Relaxed structures from a DFT study of Zn on Ge's site in GeO2 (P3121)

They can include metastable forms and reference structures, such as a clean host or a free molecule. Learned potentials proposed many of the starting structures, and made any amorphous part.

A periodic cell (Ge23O48Zn, charge +2, net moment 2 μB), relaxed in HSE06:
72
Lattice="-4.9875 -8.6387 0 -9.9751 0 0 0 0 -11.3487" pbc="T T T"
Ge -8.709 -6.274 -11.34
Ge -11.056 -2.007 -11.296
O -6.576 -0.321 -11.079
O -9.336 -4.769 -10.791
O -4.098 -4.611 -10.8
O -1.725 -0.461 -10.81
O -6.293 -2.963 -10.083
O -8.855 -7.443 -10.029
O -11.269 -3.036 -9.908
Ge -5.278 -4.255 -9.557
Ge -7.686 -8.625 -9.461
Ge -10.296 -4.382 -9.387
Zn -5.841 -0.018 -9.443
O -8.947 -0.078 -9.195
O -6.204 -5.646 -9.073
O -8.942 -1.245 -8.961
O -11.285 -5.695 -8.868
O -3.892 -1.165 -8.92
O -6.757 -8.154 -8.078
O -9.141 -4.003 -8.127
O -4.362 -3.841 -8.129
O -11.537 -8.316 -7.803
Ge -6.058 -6.617 -7.637
Ge -3.741 -2.327 -7.597
Ge -11.137 -6.716 -7.431
O -4.429 -6.816 -7.1
O -2.084 -2.525 -7.119
O -9.416 -6.747 -7.043
Ge -8.704 -3.224 -6.684
O -7.032 -2.874 -6.702
O -6.887 -5.936 -6.239
O -4.535 -1.659 -6.203
O -11.961 -5.931 -6.116
O -9.575 -1.854 -6.127
Ge -8.496 -6.256 -5.706
Ge -3.633 -6.227 -5.674
Ge -1.29 -1.917 -5.705
Ge -6.111 -1.921 -5.551
O -9.079 -4.524 -5.318
O -1.798 -0.351 -5.185
O -4.234 -4.693 -5.085
O -6.819 -0.418 -5.11
O -11.387 -3.056 -4.376
O -13.839 -7.306 -4.324
O -8.689 -7.216 -4.277
O -6.063 -2.873 -4.071
Ge -10.234 -4.231 -3.865
Ge -12.826 -8.607 -3.779
Ge -7.747 -8.606 -3.79
Ge -5.251 -4.349 -3.743
O -11.021 -5.723 -3.552
O -3.72 -1.35 -3.313
O -6.379 -5.548 -3.235
O -8.855 -1.267 -3.236
O -11.806 -8.154 -2.451
O -9.236 -3.888 -2.509
O -6.781 -8.232 -2.395
O -4.111 -4.046 -2.273
Ge -11.074 -6.647 -2.059
Ge -6.257 -6.668 -1.889
Ge -8.625 -2.365 -1.902
Ge -3.52 -2.314 -1.888
O -6.972 -2.665 -1.481
O -9.51 -6.931 -1.388
O -4.571 -6.733 -1.447
O -1.901 -2.618 -1.38
O -11.988 -5.658 -0.936
Ge -3.696 -5.349 -0.924
O -7.061 -6.044 -0.488
O -9.419 -1.813 -0.461
O -4.434 -1.842 -0.538
Ge -6.155 -1.907 -0.143

A periodic cell (Ge23O48Zn, charge +1, net moment 1 μB), relaxed in HSE06:
72
Lattice="-4.9875 -8.6387 0 -9.9751 0 0 0 0 -11.3487" pbc="T T T"
Ge -8.702 -6.264 -11.345
Ge -11.069 -1.979 -11.276
O -6.763 -0.244 -11.235
O -9.332 -4.741 -10.82
O -4.176 -4.554 -10.822
O -1.713 -0.421 -10.815
O -8.764 -7.334 -9.981
O -6.277 -2.848 -10.037
O -11.233 -3.012 -9.879
Zn -12.018 -8.361 -9.554
Ge -5.277 -4.16 -9.511
Ge -7.675 -8.576 -9.447
Ge -10.287 -4.395 -9.406
O -6.233 -5.526 -9.018
O -8.696 -1.578 -8.955
O -11.251 -5.745 -8.9
O -3.717 -1.226 -8.921
O -8.979 -0.308 -8.788
O -6.67 -8.101 -8.11
O -4.286 -3.816 -8.128
O -9.245 -4.061 -8.033
O -11.603 -8.262 -7.807
Ge -6.053 -6.555 -7.61
Ge -3.614 -2.317 -7.58
Ge -11.015 -6.713 -7.425
Ge -8.626 -2.584 -7.403
O -4.385 -6.696 -7.149
O -1.986 -2.615 -7.05
O -9.329 -6.828 -7.017
O -6.972 -2.756 -6.939
O -6.847 -5.966 -6.168
O -9.478 -1.75 -6.163
O -4.463 -1.698 -6.189
O -11.867 -5.943 -6.106
Ge -13.524 -6.238 -5.698
Ge -1.156 -1.981 -5.663
Ge -8.486 -6.216 -5.642
Ge -6.083 -1.967 -5.649
O -6.774 -0.471 -5.154
O -1.743 -0.425 -5.178
O -9.089 -4.665 -5.123
O -4.127 -4.718 -5.042
O -13.797 -7.371 -4.397
O -8.694 -7.315 -4.289
O -11.249 -3.042 -4.295
O -6.113 -2.963 -4.197
Ge -5.245 -4.384 -3.785
Ge -10.183 -4.325 -3.807
Ge -7.804 -0.033 -3.828
Ge -2.751 -0.042 -3.825
O -11.188 -5.673 -3.392
O -6.356 -5.601 -3.288
O -3.704 -1.429 -3.324
O -8.818 -1.321 -3.258
O -11.77 -8.214 -2.503
O -6.795 -8.28 -2.406
O -9.266 -3.932 -2.385
O -4.165 -4.048 -2.252
Ge -11.135 -6.699 -1.986
Ge -6.281 -6.705 -1.928
Ge -8.628 -2.393 -1.892
Ge -3.558 -2.323 -1.855
O -4.603 -6.743 -1.45
O -6.971 -2.661 -1.436
O -9.558 -6.964 -1.34
O -1.976 -2.683 -1.282
Ge -3.752 -5.346 -0.914
O -12.079 -5.806 -0.792
O -7.082 -6.007 -0.565
O -4.481 -1.715 -0.559
O -9.455 -1.756 -0.498
Ge -6.177 -1.824 -0.121

A periodic cell (Ge23O48Zn, net moment 2 μB), relaxed in HSE06:
72
Lattice="-4.9875 -8.6387 0 -9.9751 0 0 0 0 -11.3487" pbc="T T T"
Ge -11.081 -1.996 -11.317
O -4.285 -4.565 -10.927
O -9.192 -4.734 -10.806
O -6.719 -0.383 -10.83
O -1.7 -0.445 -10.812
O -8.713 -7.344 -9.985
O -11.244 -3.083 -9.967
O -13.853 -7.035 -9.916
O -6.235 -2.94 -9.941
Ge -5.206 -4.273 -9.473
Ge -2.699 0 -9.459
Zn -13.166 -8.629 -9.435
Ge -10.196 -4.363 -9.43
O -11.23 -5.693 -8.978
O -8.842 -1.606 -9.001
O -6.258 -5.551 -8.946
O -3.723 -1.296 -8.934
O -11.738 -8.274 -8.074
O -6.687 -8.191 -8.109
O -4.204 -3.899 -8.102
O -9.273 -4.067 -7.98
Ge -11.098 -6.697 -7.572
Ge -6.1 -6.641 -7.594
Ge -8.631 -2.491 -7.556
Ge -3.608 -2.36 -7.561
O -9.471 -6.974 -7.029
O -4.474 -6.908 -7.047
O -6.974 -2.65 -7.035
O -1.978 -2.603 -7.026
O -11.95 -6.041 -6.201
O -6.971 -6.024 -6.218
O -9.434 -1.794 -6.162
O -4.493 -1.707 -6.212
Ge -13.59 -6.265 -5.679
Ge -8.602 -6.281 -5.685
Ge -11.08 -1.967 -5.66
Ge -6.128 -1.961 -5.683
O -4.225 -4.724 -5.163
O -6.735 -0.413 -5.163
O -1.704 -0.418 -5.154
O -9.212 -4.747 -5.15
O -13.721 -7.33 -4.305
O -8.713 -7.34 -4.305
O -11.239 -3.03 -4.285
O -6.232 -2.996 -4.287
Ge -12.704 -8.635 -3.78
Ge -7.684 -8.636 -3.787
Ge -10.206 -4.331 -3.785
Ge -5.215 -4.31 -3.79
O -11.224 -5.642 -3.278
O -6.25 -5.606 -3.283
O -8.734 -1.304 -3.263
O -3.712 -1.305 -3.269
O -11.743 -8.219 -2.377
O -6.696 -8.215 -2.415
O -9.216 -3.917 -2.409
O -4.22 -3.899 -2.421
Ge -11.115 -6.669 -1.88
Ge -6.097 -6.668 -1.908
Ge -8.613 -2.374 -1.896
Ge -3.59 -2.369 -1.898
O -9.482 -6.926 -1.352
O -4.45 -6.839 -1.397
O -6.966 -2.587 -1.377
O -1.967 -2.625 -1.348
O -4.464 -1.678 -0.554
O -11.96 -5.991 -0.52
O -6.967 -6.029 -0.541
O -9.457 -1.724 -0.523
Ge -8.597 -6.271 -0.002
Ge -3.644 -6.136 -0.011
Ge -6.081 -1.976 -0.017

A periodic cell (Ge23O48Zn, charge -1, net moment 1 μB), relaxed in HSE06:
72
Lattice="-4.9875 -8.6387 0 -9.9751 0 0 0 0 -11.3487" pbc="T T T"
Ge -3.687 -6.227 -11.336
Ge -11.072 -2.011 -11.317
O -6.666 -0.25 -10.957
O -4.288 -4.641 -10.894
O -9.237 -4.76 -10.809
O -1.702 -0.458 -10.832
O -8.686 -7.343 -9.99
O -13.931 -7.247 -9.998
O -11.274 -3.109 -9.98
O -6.248 -2.896 -9.985
Zn -12.776 -8.631 -9.469
Ge -7.656 -8.634 -9.465
Ge -5.25 -4.228 -9.504
Ge -10.236 -4.394 -9.422
O -11.237 -5.722 -8.934
O -6.287 -5.514 -8.943
O -8.932 -1.376 -8.921
O -3.689 -1.29 -8.932
O -6.682 -8.172 -8.104
O -4.243 -3.873 -8.121
O -11.645 -8.381 -7.985
O -9.262 -3.986 -8.04
Ge -11.08 -6.814 -7.571
Ge -6.077 -6.62 -7.615
Ge -8.658 -2.402 -7.59
Ge -3.611 -2.357 -7.565
O -9.413 -6.935 -7.062
O -4.442 -6.854 -7.088
O -7.01 -2.661 -7.052
O -1.987 -2.625 -7.015
O -11.906 -6.096 -6.19
O -6.932 -6.032 -6.206
O -4.499 -1.715 -6.213
O -9.442 -1.796 -6.137
Ge -13.558 -6.268 -5.696
Ge -8.574 -6.272 -5.698
Ge -6.15 -1.957 -5.723
Ge -11.085 -1.992 -5.647
O -4.182 -4.724 -5.163
O -6.743 -0.426 -5.155
O -1.726 -0.447 -5.15
O -9.202 -4.754 -5.137
O -13.75 -7.35 -4.337
O -8.712 -7.339 -4.323
O -11.229 -3.055 -4.274
O -6.234 -3.01 -4.331
Ge -10.189 -4.351 -3.763
Ge -5.201 -4.3 -3.813
Ge -7.74 -0.005 -3.791
Ge -2.719 -0.006 -3.792
O -6.244 -5.596 -3.308
O -3.725 -1.313 -3.265
O -11.224 -5.639 -3.248
O -8.758 -1.305 -3.25
O -11.742 -8.219 -2.421
O -6.722 -8.201 -2.427
O -9.176 -3.922 -2.409
O -4.22 -3.893 -2.436
Ge -11.152 -6.688 -1.851
Ge -6.109 -6.655 -1.932
Ge -8.575 -2.377 -1.883
Ge -3.592 -2.373 -1.882
O -9.501 -6.929 -1.358
O -4.467 -6.845 -1.437
O -6.925 -2.553 -1.381
O -1.951 -2.612 -1.371
O -6.988 -6.018 -0.568
O -12.013 -5.976 -0.528
O -9.437 -1.779 -0.497
O -4.43 -1.699 -0.525
Ge -8.611 -6.279 -0.012
Ge -6.096 -1.817 -0.012

A periodic cell (Ge23O48Zn, charge -2), relaxed in HSE06:
72
Lattice="-4.9875 -8.6387 0 -9.9751 0 0 0 0 -11.3487" pbc="T T T"
Ge -3.692 -6.233 -11.276
Ge -11.054 -2.042 -11.287
O -6.711 -0.239 -11.006
O -4.303 -4.612 -10.935
O -9.23 -4.767 -10.773
O -1.689 -0.484 -10.818
O -8.665 -7.35 -9.989
O -11.293 -3.163 -9.98
O -6.247 -2.882 -10.01
O -13.977 -7.161 -9.913
Zn -12.84 -8.636 -9.458
Ge -7.637 -8.638 -9.458
Ge -5.252 -4.21 -9.537
Ge -10.239 -4.426 -9.378
O -8.985 -1.476 -9.002
O -11.231 -5.757 -8.907
O -6.304 -5.473 -8.934
O -3.674 -1.287 -8.927
O -6.675 -8.153 -8.1
O -4.243 -3.869 -8.142
O -9.292 -4.023 -7.979
O -11.701 -8.396 -7.908
Ge -6.064 -6.596 -7.629
Ge -8.677 -2.404 -7.638
Ge -3.62 -2.36 -7.566
Ge -11.115 -6.868 -7.539
O -4.452 -6.851 -7.055
O -7.032 -2.673 -7.062
O -9.426 -6.94 -7.042
O -2 -2.625 -7.003
O -11.904 -6.055 -6.166
O -6.931 -6.026 -6.213
O -4.513 -1.717 -6.219
O -9.436 -1.816 -6.145
Ge -6.179 -1.931 -5.759
Ge -13.551 -6.255 -5.683
Ge -8.572 -6.271 -5.705
Ge -11.071 -2.008 -5.645
O -4.195 -4.712 -5.166
O -9.188 -4.763 -5.104
O -1.704 -0.461 -5.137
O -6.743 -0.413 -5.135
O -6.243 -2.987 -4.354
O -13.754 -7.335 -4.321
O -8.688 -7.34 -4.323
O -11.232 -3.077 -4.277
Ge -5.21 -4.267 -3.821
Ge -7.749 0.001 -3.784
Ge -2.694 0 -3.784
Ge -10.197 -4.372 -3.746
O -6.242 -5.565 -3.292
O -11.227 -5.654 -3.213
O -8.765 -1.304 -3.247
O -3.697 -1.302 -3.246
O -4.204 -3.876 -2.461
O -11.734 -8.225 -2.43
O -6.695 -8.177 -2.43
O -9.184 -3.925 -2.4
Ge -6.085 -6.631 -1.922
Ge -8.564 -2.383 -1.883
Ge -3.585 -2.369 -1.862
Ge -11.167 -6.708 -1.807
O -4.451 -6.824 -1.42
O -6.918 -2.583 -1.399
O -1.945 -2.617 -1.352
O -9.502 -6.922 -1.346
O -6.989 -6.014 -0.564
O -12.022 -5.966 -0.504
O -9.442 -1.787 -0.512
O -4.44 -1.698 -0.526
Ge -8.609 -6.277 0
Ge -6.129 -1.769 -0.028

A periodic cell (Ge23O48Zn, charge -1, net moment 1 μB), relaxed in HSE06:
72
Lattice="-4.9875 -8.6387 0 -9.9751 0 0 0 0 -11.3487" pbc="T T T"
Ge -8.607 -6.283 -11.345
Ge -3.676 -6.25 -11.347
Ge -11.079 -2.017 -11.304
Ge -6.096 -1.824 -11.344
O -4.27 -4.677 -10.862
O -6.63 -0.251 -10.926
O -9.234 -4.766 -10.79
O -1.708 -0.464 -10.814
O -8.69 -7.35 -9.979
O -13.925 -7.311 -10.033
O -11.281 -3.119 -9.972
O -6.254 -2.928 -9.988
Ge -5.254 -4.252 -9.491
Zn -12.75 -8.637 -9.447
Ge -10.242 -4.402 -9.408
Ge -2.68 -0.006 -9.45
O -11.236 -5.736 -8.922
O -6.28 -5.552 -8.945
O -8.935 -1.361 -8.901
O -3.7 -1.306 -8.93
O -6.707 -8.185 -8.077
O -4.26 -3.883 -8.102
O -11.637 -8.394 -7.957
O -9.278 -3.977 -8.027
Ge -11.08 -6.828 -7.554
Ge -6.096 -6.633 -7.592
Ge -8.671 -2.394 -7.574
Ge -3.627 -2.364 -7.555
O -4.457 -6.861 -7.075
O -9.412 -6.925 -7.045
O -7.025 -2.666 -7.036
O -2.002 -2.626 -7.003
O -11.914 -6.095 -6.185
O -6.942 -6.022 -6.191
O -4.51 -1.715 -6.205
O -9.457 -1.8 -6.117
Ge -13.563 -6.27 -5.689
Ge -8.584 -6.261 -5.678
Ge -6.161 -1.957 -5.714
Ge -11.103 -1.988 -5.637
O -4.189 -4.725 -5.158
O -9.208 -4.74 -5.123
O -6.755 -0.43 -5.141
O -1.746 -0.441 -5.144
O -13.755 -7.346 -4.327
O -8.724 -7.33 -4.304
O -11.245 -3.046 -4.26
O -6.238 -3.01 -4.322
Ge -10.196 -4.334 -3.75
Ge -5.204 -4.301 -3.806
Ge -7.746 -0.001 -3.779
Ge -2.731 -0.001 -3.78
O -6.251 -5.593 -3.299
O -11.224 -5.629 -3.234
O -8.768 -1.291 -3.226
O -3.737 -1.306 -3.249
O -11.733 -8.215 -2.421
O -6.729 -8.2 -2.418
O -9.182 -3.912 -2.397
O -4.22 -3.896 -2.43
Ge -6.115 -6.654 -1.925
Ge -8.578 -2.369 -1.866
Ge -3.595 -2.375 -1.875
Ge -11.136 -6.689 -1.849
O -9.486 -6.924 -1.355
O -4.467 -6.844 -1.447
O -1.953 -2.613 -1.363
O -6.929 -2.545 -1.37
O -6.982 -6.021 -0.552
O -12.003 -5.993 -0.519
O -9.443 -1.783 -0.477
O -4.428 -1.72 -0.506

A periodic cell (Ge23O48Zn, charge +2), relaxed in HSE06:
72
Lattice="-4.9875 -8.6387 0 -9.9751 0 0 0 0 -11.3487" pbc="T T T"
Ge -11.108 -2.017 -11.313
O -6.766 -0.219 -11.143
O -9.278 -4.753 -10.839
O -4.209 -4.632 -10.782
O -1.787 -0.473 -10.848
O -8.883 -7.425 -10.089
Zn -10.901 -7.785 -9.961
O -6.327 -2.876 -10.006
O -11.277 -3.071 -9.922
Ge -5.322 -4.186 -9.504
Ge -2.737 -0.009 -9.477
Ge -10.221 -4.353 -9.436
O -11.08 -5.855 -8.961
O -6.339 -5.514 -9.018
O -3.826 -1.212 -8.885
O -8.274 -1.159 -8.734
O -13.085 -8.573 -8.226
O -6.728 -8.112 -8.175
O -11.557 -8.334 -8.08
O -9.186 -3.871 -8.134
O -4.311 -3.845 -8.126
Ge -6.169 -6.557 -7.634
Ge -3.657 -2.346 -7.562
Ge -11.119 -6.719 -7.384
Ge -8.512 -2.433 -7.436
O -4.515 -6.695 -7.141
O -2.003 -2.613 -7.1
O -9.471 -6.961 -6.962
O -6.955 -2.852 -6.811
O -12.043 -5.998 -6.152
O -6.973 -6.032 -6.185
O -9.486 -1.702 -6.208
O -4.469 -1.718 -6.152
Ge -3.729 -6.256 -5.669
Ge -1.157 -1.967 -5.72
Ge -8.583 -6.288 -5.607
Ge -6.074 -1.999 -5.569
O -9.203 -4.729 -5.169
O -6.824 -0.476 -5.213
O -1.808 -0.434 -5.224
O -4.219 -4.721 -5.008
O -13.878 -7.416 -4.393
O -8.758 -7.374 -4.252
O -11.258 -3.008 -4.335
O -6.115 -2.927 -4.079
Ge -10.225 -4.301 -3.822
Ge -7.831 -0.051 -3.849
Ge -2.781 -0.1 -3.833
Ge -5.292 -4.385 -3.706
O -11.259 -5.635 -3.411
O -6.403 -5.624 -3.266
O -3.749 -1.459 -3.301
O -8.824 -1.345 -3.267
O -11.784 -8.214 -2.541
O -6.792 -8.34 -2.433
O -9.275 -3.942 -2.409
O -4.204 -4.074 -2.2
Ge -6.245 -6.78 -1.957
Ge -11.176 -6.687 -2.034
Ge -8.644 -2.403 -1.89
Ge -3.618 -2.334 -1.821
O -4.569 -6.79 -1.491
O -9.596 -6.954 -1.366
O -7.004 -2.64 -1.381
O -2.019 -2.72 -1.304
Ge -3.766 -5.39 -0.885
O -12.079 -5.84 -0.771
O -7.027 -6.122 -0.547
O -9.486 -1.789 -0.49
O -4.516 -1.739 -0.5
Ge -8.672 -6.252 -0.083
Ge -6.229 -1.808 -0.053

A periodic cell (Ge23O48Zn, charge +4), relaxed in DD-RSH-CAM:
72
Lattice="-4.9875 -8.6387 0 -9.9751 0 0 0 0 -11.3487" pbc="T T T"
Ge -8.732 -6.297 -11.341
Ge -11.062 -1.995 -11.304
O -4.135 -4.533 -10.84
O -1.661 -0.441 -10.835
O -9.33 -4.824 -10.746
O -6.751 -0.519 -10.677
O -8.75 -7.491 -10.016
O -6.334 -3.1 -10.03
O -11.09 -2.908 -9.85
O -7.814 -0.587 -9.738
Zn -10.255 -8.635 -9.463
Ge -7.513 -8.636 -9.457
Ge -5.238 -4.334 -9.534
Ge -10.226 -4.303 -9.383
O -12.805 -8.065 -9.162
O -6.098 -5.732 -9.067
O -11.316 -5.544 -8.889
O -3.763 -1.142 -8.901
O -11.731 -8.123 -8.233
O -4.346 -3.808 -8.17
O -6.653 -8.193 -8.075
O -9.125 -4.099 -8.077
Ge -6.073 -6.64 -7.61
Ge -3.747 -2.336 -7.576
Ge -11.282 -6.516 -7.496
O -9.69 -6.974 -7.032
O -4.506 -6.786 -6.974
O -2.149 -2.552 -7.045
Ge -8.713 -3.352 -6.625
O -7.067 -2.993 -6.54
O -7.122 -6.004 -6.401
O -4.694 -1.612 -6.351
O -12.09 -5.95 -6.134
O -9.619 -2.012 -6.123
Ge -8.657 -6.4 -5.786
Ge -1.299 -2.014 -5.658
Ge -3.72 -6.219 -5.566
Ge -6.149 -1.945 -5.514
O -9.202 -4.694 -5.38
O -1.8 -0.48 -5.123
O -6.871 -0.442 -5.149
O -4.288 -4.711 -4.974
O -8.696 -7.325 -4.363
O -11.401 -3.184 -4.389
O -13.796 -7.314 -4.263
O -5.981 -2.78 -4.013
Ge -10.265 -4.353 -3.909
Ge -12.812 -8.635 -3.783
Ge -7.734 -8.636 -3.782
Ge -5.277 -4.28 -3.66
O -10.963 -5.856 -3.558
O -8.808 -1.317 -3.304
O -6.407 -5.452 -3.178
O -3.713 -1.304 -3.201
O -9.279 -3.921 -2.594
O -11.859 -8.19 -2.417
O -6.782 -8.156 -2.444
O -4.216 -3.938 -2.188
Ge -11.134 -6.688 -2.055
Ge -8.709 -2.413 -2.001
Ge -6.281 -6.621 -1.909
Ge -3.672 -2.232 -1.779
O -4.627 -6.624 -1.44
O -7.103 -2.686 -1.435
O -9.682 -7.024 -1.214
O -2.137 -2.626 -1.165
O -12.051 -5.635 -1.031
Ge -3.723 -5.28 -0.943
O -9.495 -1.851 -0.591
O -7.135 -6.083 -0.524
O -4.706 -1.66 -0.533
Ge -6.298 -2.123 -0.07

A periodic cell (Ge23O48Zn, charge +3, net moment 1 μB), relaxed in DD-RSH-CAM:
72
Lattice="-4.9875 -8.6387 0 -9.9751 0 0 0 0 -11.3487" pbc="T T T"
Ge -11.042 -2.038 -11.303
O -6.569 -0.356 -10.955
O -9.336 -4.839 -10.782
O -4.087 -4.619 -10.808
O -1.734 -0.525 -10.816
O -6.272 -3 -10.118
O -8.789 -7.474 -10.034
O -11.1 -2.983 -9.863
O -8.893 -0.489 -9.726
Zn -10.455 -8.597 -9.561
Ge -5.25 -4.251 -9.585
Ge -7.593 -8.633 -9.463
Ge -10.219 -4.369 -9.394
O -6.14 -5.626 -9.064
O -13.757 -8.316 -8.899
O -11.245 -5.664 -8.889
O -3.84 -1.09 -8.861
O -4.366 -3.776 -8.183
O -6.687 -8.118 -8.126
O -9.144 -4.145 -8.062
O -11.528 -8.223 -7.933
Ge -6.082 -6.578 -7.643
Ge -3.772 -2.306 -7.584
Ge -11.2 -6.536 -7.423
O -2.163 -2.528 -7.058
O -4.526 -6.744 -6.977
O -9.601 -6.912 -6.931
Ge -8.709 -3.357 -6.634
O -7.064 -2.983 -6.577
O -7.053 -5.964 -6.348
O -4.662 -1.64 -6.282
O -9.619 -2.001 -6.177
O -12.08 -5.89 -6.141
Ge -8.571 -6.349 -5.7
Ge -1.293 -1.991 -5.687
Ge -3.709 -6.193 -5.588
Ge -6.146 -1.975 -5.509
O -9.147 -4.642 -5.326
O -6.882 -0.476 -5.163
O -1.771 -0.449 -5.143
O -4.281 -4.694 -4.982
O -11.356 -3.135 -4.388
O -13.77 -7.3 -4.289
O -8.635 -7.299 -4.293
O -6.014 -2.835 -4.016
Ge -10.231 -4.295 -3.859
Ge -12.803 -8.631 -3.799
Ge -2.71 -0.02 -3.775
Ge -5.265 -4.311 -3.649
O -10.962 -5.787 -3.535
O -3.635 -1.382 -3.259
O -8.802 -1.29 -3.275
O -6.379 -5.506 -3.178
O -9.212 -3.885 -2.57
O -11.78 -8.187 -2.496
O -6.752 -8.202 -2.422
O -4.136 -4.021 -2.225
Ge -11.09 -6.695 -2.06
Ge -8.627 -2.379 -1.957
Ge -6.256 -6.662 -1.891
Ge -3.548 -2.316 -1.831
O -4.599 -6.68 -1.442
O -7.016 -2.633 -1.448
O -9.571 -6.971 -1.33
O -1.987 -2.691 -1.266
O -12.025 -5.703 -0.997
Ge -3.699 -5.337 -0.931
O -9.474 -1.848 -0.571
O -4.511 -1.813 -0.554
O -7.09 -6.117 -0.499
Ge -6.202 -1.909 -0.123
Ge -8.711 -6.311 -0.011

A periodic cell (Ge23O48Zn, charge +2, net moment 2 μB), relaxed in DD-RSH-CAM:
72
Lattice="-4.9875 -8.6387 0 -9.9751 0 0 0 0 -11.3487" pbc="T T T"
Ge -8.715 -6.296 -11.342
Ge -11.076 -2.038 -11.264
O -6.601 -0.356 -11.054
O -9.318 -4.818 -10.762
O -4.096 -4.611 -10.828
O -1.776 -0.529 -10.781
O -8.845 -7.464 -10.052
O -6.266 -2.999 -10.141
O -11.169 -3.045 -9.878
Ge -5.243 -4.24 -9.585
Zn -10.761 -8.587 -9.487
Ge -7.686 -8.617 -9.456
O -14.029 -8.529 -9.358
Ge -10.225 -4.383 -9.363
O -6.134 -5.611 -9.061
O -9.026 -1.018 -9.067
O -3.881 -1.11 -8.873
O -11.201 -5.671 -8.826
O -4.35 -3.767 -8.194
O -6.759 -8.088 -8.126
O -9.09 -4.002 -8.114
O -11.554 -8.261 -7.876
Ge -6.066 -6.585 -7.649
Ge -3.763 -2.29 -7.595
Ge -11.156 -6.704 -7.425
O -2.14 -2.495 -7.086
O -9.484 -6.795 -6.954
O -4.49 -6.8 -7.041
Ge -8.691 -3.288 -6.65
O -7.037 -2.954 -6.565
O -6.955 -5.935 -6.307
O -4.59 -1.683 -6.224
O -12.014 -5.938 -6.146
O -9.608 -1.948 -6.145
Ge -8.503 -6.287 -5.698
Ge -3.65 -6.236 -5.66
Ge -1.293 -1.97 -5.7
Ge -6.108 -1.957 -5.504
O -9.096 -4.583 -5.317
O -6.856 -0.487 -5.101
O -1.752 -0.426 -5.146
O -4.264 -4.745 -5.042
O -11.369 -3.125 -4.412
O -13.773 -7.308 -4.325
O -8.58 -7.24 -4.284
O -5.955 -2.848 -4.026
Ge -10.219 -4.267 -3.889
Ge -12.809 -8.617 -3.781
Ge -7.675 -8.622 -3.781
Ge -5.219 -4.34 -3.7
O -10.94 -5.763 -3.55
O -3.617 -1.347 -3.274
O -6.354 -5.496 -3.176
O -8.838 -1.234 -3.213
O -9.253 -3.839 -2.564
O -11.78 -8.147 -2.492
O -6.729 -8.189 -2.42
O -4.093 -4.033 -2.271
Ge -11.069 -6.664 -2.072
Ge -6.251 -6.645 -1.884
Ge -8.666 -2.35 -1.917
Ge -3.538 -2.318 -1.872
O -7.05 -2.643 -1.454
O -9.547 -6.924 -1.353
O -4.587 -6.666 -1.448
O -1.986 -2.668 -1.27
O -12.007 -5.675 -1.006
Ge -3.681 -5.326 -0.939
O -4.521 -1.838 -0.606
O -7.089 -6.106 -0.496
O -9.497 -1.829 -0.514
Ge -6.199 -1.914 -0.151

A periodic cell (Ge23O48Zn, charge +1, net moment 1 μB), relaxed in DD-RSH-CAM:
72
Lattice="-4.9875 -8.6387 0 -9.9751 0 0 0 0 -11.3487" pbc="T T T"
Ge -11.083 -2.017 -11.264
O -6.792 -0.303 -11.202
O -4.221 -4.575 -10.857
O -9.315 -4.795 -10.778
O -1.71 -0.488 -10.774
O -6.24 -2.864 -10.06
O -8.722 -7.373 -10.032
O -11.183 -3.053 -9.894
Zn -11.995 -8.41 -9.529
Ge -5.25 -4.157 -9.533
Ge -7.654 -8.576 -9.45
Ge -10.248 -4.405 -9.389
O -6.184 -5.491 -8.995
O -11.197 -5.73 -8.863
O -8.611 -1.555 -8.881
O -3.682 -1.185 -8.873
O -8.993 -0.319 -8.718
O -6.664 -8.039 -8.156
O -4.259 -3.767 -8.19
O -9.224 -4.027 -8.047
O -11.612 -8.224 -7.801
Ge -6.057 -6.527 -7.619
Ge -3.621 -2.303 -7.583
Ge -11.029 -6.698 -7.412
Ge -8.612 -2.581 -7.394
O -4.425 -6.669 -7.118
O -9.372 -6.794 -6.982
O -2.024 -2.596 -7.029
O -7.001 -2.759 -6.867
O -6.881 -5.984 -6.205
O -9.511 -1.802 -6.183
O -4.5 -1.728 -6.221
O -11.912 -5.967 -6.124
Ge -13.54 -6.26 -5.692
Ge -1.162 -2.009 -5.671
Ge -8.487 -6.22 -5.646
Ge -6.083 -1.971 -5.635
O -1.736 -0.481 -5.159
O -9.067 -4.697 -5.098
O -6.771 -0.51 -5.106
O -4.132 -4.779 -5.001
O -13.768 -7.412 -4.434
O -8.638 -7.337 -4.333
O -11.217 -3.079 -4.335
O -6.029 -2.949 -4.199
Ge -5.226 -4.375 -3.777
Ge -10.162 -4.331 -3.823
Ge -7.792 -0.034 -3.817
Ge -2.719 -0.04 -3.836
O -11.119 -5.682 -3.405
O -6.347 -5.547 -3.27
O -3.644 -1.403 -3.296
O -8.784 -1.299 -3.221
O -11.808 -8.154 -2.507
O -6.786 -8.221 -2.449
O -9.289 -3.888 -2.415
O -4.167 -4.017 -2.263
Ge -11.154 -6.669 -2
Ge -6.293 -6.669 -1.953
Ge -8.649 -2.387 -1.891
Ge -3.573 -2.308 -1.858
O -4.636 -6.668 -1.481
O -7.023 -2.657 -1.415
O -9.622 -6.932 -1.305
O -2.035 -2.671 -1.233
Ge -3.768 -5.306 -0.952
O -12.118 -5.77 -0.867
O -7.127 -6.038 -0.609
O -4.545 -1.738 -0.611
O -9.502 -1.808 -0.516
Ge -6.205 -1.852 -0.127
Ge -8.713 -6.285 -0.004
